Relaxed structures: CoNiSi4

In CoNiSi4, one Co atom in 4 was replaced by Mn, Ga or Ru. All runs used one cell of 24 atoms, in which the atoms and the lattice relaxed.

Mn substituting for Co in CoNiSi4 (R-3m), 1 in 4, relaxed in PBEsol (VASP):
{"group": "R-3m", "cell": {"a": 7.56, "c": 18.532}, "sites": [["Co", "9e", 0, 0.5, 0], ["Mn", "3a", 0, 0, 0], ["Ni", "3b", 0, 0, 0.5], ["Ni", "9d", 0, 0.5, 0.5], ["Si", "6c", 0, 0, 0.1234], ["Si", "6c", 0, 0, 0.3732], ["Si", "18h", 0.0002, 0.5001, 0.6269], ["Si", "18h", 0.0005, 0.5002, 0.8768]]}

Ga substituting for Co in CoNiSi4 (R-3m), 1 in 4, relaxed in PBEsol (VASP):
{"group": "R-3m", "cell": {"a": 7.656, "c": 18.809}, "sites": [["Co", "9e", 0, 0.5, 0], ["Ga", "3a", 0, 0, 0], ["Ni", "3b", 0, 0, 0.5], ["Ni", "9d", 0, 0.5, 0.5], ["Si", "6c", 0, 0, 0.1315], ["Si", "6c", 0, 0, 0.3753], ["Si", "18h", 0.005, 0.5025, 0.1234], ["Si", "18h", 0.021, 0.5105, 0.3759]]}

Ru substituting for Co in CoNiSi4 (R-3m), 1 in 4, relaxed in PBEsol (VASP):
{"group": "R-3m", "cell": {"a": 7.605, "c": 18.652}, "sites": [["Co", "9e", 0, 0.5, 0], ["Ni", "3b", 0, 0, 0.5], ["Ni", "9d", 0, 0.5, 0.5], ["Ru", "3a", 0, 0, 0], ["Si", "6c", 0, 0, 0.1272], ["Si", "6c", 0, 0, 0.3735], ["Si", "18h", 0.0003, 0.5002, 0.1231], ["Si", "18h", 0.0101, 0.5051, 0.3744]]}
